Relaxed structures: BaMg2CuIn

Superlattices of BaMg2CuIn and SrMg2CuIn were built with (001) interfaces. Each has n planes of Ba and then n of Sr, and n was varied. Indices refer to the conventional cell of the ordered crystal (Fmm2). On the tetragonal axes of the simpler crystal in which Cu and In aren't told apart, (001) is of the type {001}. Each stands free: its atoms and lattice relaxed, so the two kinds of layer share one in-plane lattice. The two pure crystals are given unstrained, in the same structure.

BaSrMg4Cu2In2 (P4mm), 2 + 2 superlattice, relaxed in PBEsol (VASP):
{"group": "P4mm", "cell": {"a": 4.549, "c": 24.42}, "sites": [["Ba", "1a", 0, 0, 0.5001], ["Ba", "1b", 0.5, 0.5, 0.2451], ["Cu", "1a", 0, 0, 0.1899], ["Cu", "1a", 0, 0, 0.6966], ["Cu", "1b", 0.5, 0.5, 0.4451], ["Cu", "1b", 0.5, 0.5, 0.9413], ["In", "1a", 0, 0, 0.3009], ["In", "1a", 0, 0, 0.8024], ["In", "1b", 0.5, 0.5, 0.0472], ["In", "1b", 0.5, 0.5, 0.5562], ["Mg", "2c", 0, 0.5, 0.1257], ["Mg", "2c", 0, 0.5, 0.3802], ["Mg", "2c", 0, 0.5, 0.6358], ["Mg", "2c", 0, 0.5, 0.881], ["Sr", "1a", 0, 0, 0.9966], ["Sr", "1b", 0.5, 0.5, 0.7516]]}
